CuCo2Sn (P4/mmm)

CuCo2Sn was modelled from MnCo2Sn (P4/mmm) by replacing Mn by Cu.

How was it computed?
Structure relaxed by PBEsol in our DFT code. Relaxed separately: the machine-learned potential SevenNet-l3i5, r2SCAN (our DFT code) and vdW-DF2 (VASP).

Computing times, on virtual CPUs of a shared AMD EPYC server
Method | k-points | One run
PBEsol (our DFT code) | 9×9×12 | 42 s on 1 CPU
vdW-DF2 (VASP) | 9×9×12 | not given
r2SCAN (our DFT code) | 9×9×12 | 41 s on 1 CPU
SevenNet-l3i5 | n/a | under 1 s on 1 CPU
PBEsol+DMFT (w2dynamics) | 10×10×10 | not given
One run is the wall time to compute the 4-atom cell from scratch, at fixed geometry with those k-points, plus any analysis of its bands, orbitals and charges, which differs between methods. DMFT's k-points and times are for primitive cells, which can have fewer atoms, and one run covers its bands and all the iterations of its loop.

vdW-DF2 is the second nonlocal van der Waals functional, made for molecules. The density of states is a broadened average over interpolated bands, and can be 20% or more from the value at the Fermi level itself. Bulk CuCo2Sn (CuCo2Sn) was computed with parallel spins. At its relaxed geometry under PBEsol, one antiparallel start ends within 15 meV per magnetic atom, so the true order is left open.

Where are the atoms?
The crystal is tetragonal, P4/mmm (No. 123), with a = 3.784 Å, c = 3.531 Å. Its sites are Cu 1a (0, 0, 0); Co 2e (0, 1/2, 1/2); Sn 1c (1/2, 1/2, 0).

What is known of its stability?
At 0 K, PBEsol finds no imaginary vibration at the zone centre. In PBEsol it is unstable against its elements.

What does the calculation predict?
Formation energy (eV/atom): PBEsol gives 0.087, SevenNet-l3i5 gives 0.060, vdW-DF2 gives 0.260
Spin moment per atom (μB): PBEsol gives 0.30, r2SCAN gives 0.79, vdW-DF2 gives 0.38
Volume per atom (Å³): PBEsol gives 12.64, SevenNet-l3i5 gives 13.38, vdW-DF2 gives 14.46
Bulk modulus (GPa): PBEsol gives 181, SevenNet-l3i5 gives 155
Density of states within 0.4 eV of E_F (states/eV per atom): PBEsol gives 1.13, r2SCAN gives 0.63, vdW-DF2 gives 1.27
Shear modulus (GPa): PBEsol gives 77, SevenNet-l3i5 gives 58
Debye temperature from elasticity (K): PBEsol gives 399, SevenNet-l3i5 gives 350

It has no band gap in PBEsol, and the states at the Fermi level are mainly Co d. The hybrid HSE03 in our DFT code has no result, as it relaxes the crystal to another structure. The hybrid HSE06 in our DFT code has no result, as it relaxes the crystal to another structure. Dynamical mean-field theory (PBEsol+DMFT in w2dynamics; U = 7.3 eV and J = 0.88 eV on Co d) describes the paramagnet at 600 K. Such results depend on U and J. The paramagnet is a Fermi liquid. It has a mass enhancement of 2.0 and no large unscreened d moment.